Relaxed structures: NbSiSe

Biaxial strain was applied to NbSiSe in the (001) plane. Positive strain is tensile. Indices refer to the conventional cell of the ordered crystal (P4/nmm). The atoms and the rest of the lattice relaxed, so that the only stress is the imposed one.

NbSiSe (P4/nmm), relaxed in r2SCAN+D3(BJ) (VASP):
{"group": "P4/nmm", "origin": 2, "cell": {"a": 3.418, "c": 9.323}, "sites": [["Nb", "2c", 0.25, 0.25, 0.7865], ["Se", "2c", 0.25, 0.25, 0.3437], ["Si", "2a", 0.25, 0.75, 0]]}

NbSiSe (P4/nmm), relaxed in rev-vdW-DF2 (VASP):
{"group": "P4/nmm", "origin": 2, "cell": {"a": 3.433, "c": 9.339}, "sites": [["Nb", "2c", 0.25, 0.25, 0.7856], ["Se", "2c", 0.25, 0.25, 0.3456], ["Si", "2a", 0.25, 0.75, 0]]}

NbSiSe (P4/nmm), -1.6% biaxial strain in the (001) plane, relaxed in r2SCAN+D3(BJ) (VASP):
{"group": "P4/nmm", "origin": 2, "cell": {"a": 3.363, "c": 9.471}, "sites": [["Nb", "2c", 0.25, 0.25, 0.7883], ["Se", "2c", 0.25, 0.25, 0.3439], ["Si", "2a", 0.25, 0.75, 0]]}

NbSiSe (P4/nmm), -1.6% biaxial strain in the (001) plane, relaxed in rev-vdW-DF2 (VASP):
{"group": "P4/nmm", "origin": 2, "cell": {"a": 3.378, "c": 9.494}, "sites": [["Nb", "2c", 0.25, 0.25, 0.7874], ["Se", "2c", 0.25, 0.25, 0.3455], ["Si", "2a", 0.25, 0.75, 0]]}

NbSiSe (P4/nmm), -0.8% biaxial strain in the (001) plane, relaxed in r2SCAN+D3(BJ) (VASP):
{"group": "P4/nmm", "origin": 2, "cell": {"a": 3.391, "c": 9.399}, "sites": [["Nb", "2c", 0.25, 0.25, 0.7875], ["Se", "2c", 0.25, 0.25, 0.3437], ["Si", "2a", 0.25, 0.75, 0]]}

NbSiSe (P4/nmm), -0.8% biaxial strain in the (001) plane, relaxed in rev-vdW-DF2 (VASP):
{"group": "P4/nmm", "origin": 2, "cell": {"a": 3.406, "c": 9.417}, "sites": [["Nb", "2c", 0.25, 0.25, 0.7865], ["Se", "2c", 0.25, 0.25, 0.3455], ["Si", "2a", 0.25, 0.75, 0]]}

NbSiSe (P4/nmm), +0.8% biaxial strain in the (001) plane, relaxed in r2SCAN+D3(BJ) (VASP):
{"group": "P4/nmm", "origin": 2, "cell": {"a": 3.445, "c": 9.246}, "sites": [["Nb", "2c", 0.25, 0.25, 0.7856], ["Se", "2c", 0.25, 0.25, 0.3438], ["Si", "2a", 0.25, 0.75, 0]]}

NbSiSe (P4/nmm), +0.8% biaxial strain in the (001) plane, relaxed in rev-vdW-DF2 (VASP):
{"group": "P4/nmm", "origin": 2, "cell": {"a": 3.461, "c": 9.244}, "sites": [["Nb", "2c", 0.25, 0.25, 0.7843], ["Se", "2c", 0.25, 0.25, 0.3462], ["Si", "2a", 0.25, 0.75, 0]]}

NbSiSe (P4/nmm), +1.6% biaxial strain in the (001) plane, relaxed in r2SCAN+D3(BJ) (VASP):
{"group": "P4/nmm", "origin": 2, "cell": {"a": 3.473, "c": 9.166}, "sites": [["Nb", "2c", 0.25, 0.25, 0.7846], ["Se", "2c", 0.25, 0.25, 0.3441], ["Si", "2a", 0.25, 0.75, 0]]}

NbSiSe (P4/nmm), +1.6% biaxial strain in the (001) plane, relaxed in rev-vdW-DF2 (VASP):
{"group": "P4/nmm", "origin": 2, "cell": {"a": 3.488, "c": 9.139}, "sites": [["Nb", "2c", 0.25, 0.25, 0.7826], ["Se", "2c", 0.25, 0.25, 0.3473], ["Si", "2a", 0.25, 0.75, 0]]}

NbSiSe (P4/nmm), +1.6% biaxial strain in the (001) plane, other dimensions held, relaxed in r2SCAN+D3(BJ) (VASP):
{"group": "P4/nmm", "origin": 2, "cell": {"a": 3.473, "c": 9.323}, "sites": [["Nb", "2c", 0.25, 0.25, 0.7878], ["Se", "2c", 0.25, 0.25, 0.3397], ["Si", "2a", 0.25, 0.75, 0]]}

NbSiSe (P4/nmm), +1.6% biaxial strain in the (001) plane, other dimensions held, relaxed in rev-vdW-DF2 (VASP):
{"group": "P4/nmm", "origin": 2, "cell": {"a": 3.488, "c": 9.334}, "sites": [["Nb", "2c", 0.25, 0.25, 0.7867], ["Se", "2c", 0.25, 0.25, 0.3417], ["Si", "2a", 0.25, 0.75, 0]]}
